Hexagonal SrPd2In from first principles

The starting structure is a calculated one from the Open Quantum Materials Database.

Structure relaxed by r2SCAN in the program VASP. Relaxed separately: PBEsol (VASP) and the machine-learned potential SevenNet-l3i5.

Computing times, on virtual CPUs of a shared AMD EPYC server
Method | k-points | One run
r2SCAN (VASP) | 10×10×4 | not given
r2SCAN (GPAW) | 10×10×4 | 8.7 min on 8 CPUs
PBEsol (VASP) | 10×10×4 | not given
TASK (VASP) | 10×10×4 | not given
SevenNet-l3i5 | n/a | under 1 s on 1 CPU
One run is the wall time to compute the 8-atom cell from scratch, at fixed geometry with those k-points, plus any analysis of its bands, orbitals and charges, which differs between methods.

The density of states is a broadened average over interpolated bands, and can be 20% or more from the value at the Fermi level itself.

data_SrPd2In
_symmetry_space_group_name_H-M 'P63/mmc'
_symmetry_Int_Tables_number 194
_cell_length_a 4.626
_cell_length_b 4.626
_cell_length_c 10.297
_cell_angle_alpha 90
_cell_angle_beta 90
_cell_angle_gamma 120
loop_
_atom_site_label
_atom_site_fract_x
_atom_site_fract_y
_atom_site_fract_z
Sr1 0.3333 0.6667 0.25
Pd1 0.6667 0.3333 0.0515
In1 0 0 0

Property | r2SCAN | PBEsol | SevenNet-l3i5
Formation energy (eV/atom) | −0.694 | −0.617 | −0.647
Volume per atom (Å³) | 23.86 | 23.05 | 24.21
Bulk modulus (GPa) | n/a | n/a | 50
Density of states at E_F (states/eV per atom) | 0.46 | 0.47 | n/a

It has no band gap in r2SCAN.

At 0 K, SevenNet-l3i5 finds no imaginary vibration in a supercell of 32 atoms.